Relaxed structures: MoSnS2Te2

Hydrostatic pressure was applied to MoSnS2Te2. The atoms and the lattice relaxed at each pressure.

MoSnS2Te2 (P-6m2), at 1.5 GPa, relaxed in rev-vdW-DF2 (VASP):
{"group": "P-6m2", "cell": {"a": 3.561, "c": 12.471}, "sites": [["Mo", "1e", "2/3", "1/3", 0], ["S", "2i", "2/3", "1/3", 0.3691], ["Sn", "1b", 0, 0, 0.5], ["Te", "2g", 0, 0, 0.144]]}

MoSnS2Te2 (P-6m2), at 3 GPa, relaxed in rev-vdW-DF2 (VASP):
{"group": "P-6m2", "cell": {"a": 3.542, "c": 12.277}, "sites": [["Mo", "1e", "2/3", "1/3", 0], ["S", "2i", "2/3", "1/3", 0.367], ["Sn", "1b", 0, 0, 0.5], ["Te", "2g", 0, 0, 0.1463]]}

MoSnS2Te2 (P-6m2), at 4.5 GPa, relaxed in rev-vdW-DF2 (VASP):
{"group": "P-6m2", "cell": {"a": 3.522, "c": 12.142}, "sites": [["Mo", "1e", "2/3", "1/3", 0], ["S", "2i", "2/3", "1/3", 0.3655], ["Sn", "1b", 0, 0, 0.5], ["Te", "2g", 0, 0, 0.1481]]}

MoSnS2Te2 (P-6m2), at 6 GPa, relaxed in rev-vdW-DF2 (VASP):
{"group": "P-6m2", "cell": {"a": 3.502, "c": 12.041}, "sites": [["Mo", "1e", "2/3", "1/3", 0], ["S", "2i", "2/3", "1/3", 0.3643], ["Sn", "1b", 0, 0, 0.5], ["Te", "2g", 0, 0, 0.1494]]}
